Crystal record: K4Na4SOSe2 (I4mm)

This crystal was derived from K2Na2SSe (P4mm) by replacing 50% of the S by O in an ordered pattern.

How was it computed?
Our DFT code relaxed the cell in HSE06, with our DFT code's soft PAW datasets, plane waves to 420 eV, Gaussian smearing of 0.02 eV. A copy was also relaxed with r2SCAN (our DFT code).

Computing times, on virtual CPUs of a shared AMD EPYC server
Method | k-points | One run
HSE06 (our DFT code) | 4×4×4 | 66 s on 4 CPUs
r2SCAN (our DFT code) | 4×4×4 | 64 s on 1 CPU
LAK (VASP) | 4×4×4 | not given
TM (VASP) | 4×4×4 | not given
Hartree-Fock (our DFT code) | 3×3×3 | 2.7 min on 2 CPUs
One run is the wall time to compute the 12-atom cell from scratch, at fixed geometry with those k-points, plus any analysis of its bands, orbitals and charges, which differs between methods. Semilocal runs correct the energies, forces and stresses of Hartree-Fock (our DFT code) for a coarse k-mesh, and a single run's time leaves them out.

A machine-learned potential finds that this structure, once disturbed, distorts and gains at least 6 meV per atom. The formation energy's elemental references include the S8 molecule.

Where are the atoms?
data_K4Na4SOSe2
_symmetry_space_group_name_H-M 'I4mm'
_symmetry_Int_Tables_number 107
_cell_length_a 6.441
_cell_length_b 6.441
_cell_length_c 14.97
_cell_angle_alpha 90
_cell_angle_beta 90
_cell_angle_gamma 90
loop_
_atom_site_label
_atom_site_fract_x
_atom_site_fract_y
_atom_site_fract_z
Na1 0.2312 0.2312 0.3339
O1 0 0 0.3997
S1 0 0 0.9366
K1 0 0.5 0.4985
K2 0 0 0.1498
K3 0 0 0.6545
Se1 0 0.5 0.2136

What is known of its stability?
At 0 K, HSE06 finds it unstable, with imaginary vibration at the zone centre (down to 45i cm⁻¹).

What does the calculation predict?
Band gap (eV): HSE06 gives 2.80, r2SCAN gives 2.42
Formation energy (eV/atom): HSE06 gives −1.119, r2SCAN gives −1.241
Volume per atom (Å³): HSE06 gives 25.87, r2SCAN gives 25.46
Harmonic-mean electron mass (m_e): r2SCAN gives 0.315

In HSE06 the gap is nearly direct in this ordered cell. Hartree-Fock typically makes a semiconductor's gap 5.9 eV too wide. Hartree-Fock in our DFT code disagrees on the band gap, giving 8.23 eV. LDA in the program Quantum ESPRESSO disagrees on the band gap, giving 1.60 eV. Local-orbital PBEsol in the program CP2K has no result, as it failed a test of convergence.